Computed properties of BaTa4C6 (P4/mmm)

This crystal was derived from BaTa4O6 (P4/mmm) by replacing O by C.

The geometry is from r2SCAN (VASP, 520 eV cutoff) under symmetry constraints. Single-point runs followed with the hybrid HSE06 (VASP). Values from PBEsol (VASP) and the machine-learned potential SevenNet-0 follow a separate relaxation.

Computing times, on virtual CPUs of a shared AMD EPYC server
Method | k-points | One run
r2SCAN (VASP) | 8×8×4 | 3.8 min on 2 CPUs
PBEsol (VASP) | 8×8×4 | 3.6 min on 1 CPU
LAK (VASP) | 8×8×4 | 5.5 min on 2 CPUs
HSE06 (VASP) | 8×8×4 | 31 min on 16 CPUs
SevenNet-0 | n/a | under 1 s on 1 CPU
One run is the wall time to compute the 11-atom cell from scratch, at fixed geometry with those k-points, plus any analysis of its bands, orbitals and charges, which differs between methods. HSE06 (VASP) takes its exact exchange from every second k-point along each axis.

The formation energy's elemental references include diamond-cubic C. HSE06 tends to make a metal's bands too wide and its moments too large, so a GGA is often nearer to measurement. The density of states is a broadened average over interpolated bands, and can be 20% or more from the value at the Fermi level itself.

The crystal is tetragonal (P4/mmm). Its primitive cell in extended XYZ format, in Å:
11
Lattice="4.2764 0 0 0 4.2764 0 0 0 9.1123" pbc="T T T"
C 0 0 4.556
C 2.138 2.138 0
C 0 2.138 2.417
C 0 2.138 6.696
C 2.138 0 2.417
C 2.138 0 6.696
Ba 0 0 0
Ta 0 2.138 4.556
Ta 2.138 0 4.556
Ta 2.138 2.138 2.022
Ta 2.138 2.138 7.09

Formation energy (eV/atom): r2SCAN gives 0.437, PBEsol gives 0.574, SevenNet-0 gives 0.360
Volume per atom (Å³): r2SCAN gives 15.15, PBEsol gives 14.81, SevenNet-0 gives 14.86
Bulk modulus (GPa): r2SCAN gives 176, PBEsol gives 175, SevenNet-0 gives 180
Density of states within 0.4 eV of E_F (states/eV per atom): r2SCAN gives 0.49, HSE06 gives 0.35, PBEsol gives 0.55
Shear modulus (GPa): r2SCAN gives 53, PBEsol gives 54, SevenNet-0 gives 67
Debye temperature from elasticity (K): r2SCAN gives 323, PBEsol gives 326, SevenNet-0 gives 360

It has no band gap in r2SCAN, and the states at the Fermi level are mainly C p and Ta d. It has none in HSE06 either.

At 0 K, PBEsol finds it unstable, with imaginary vibration at the zone centre (down to 87i cm⁻¹). In r2SCAN it is unstable against its elements.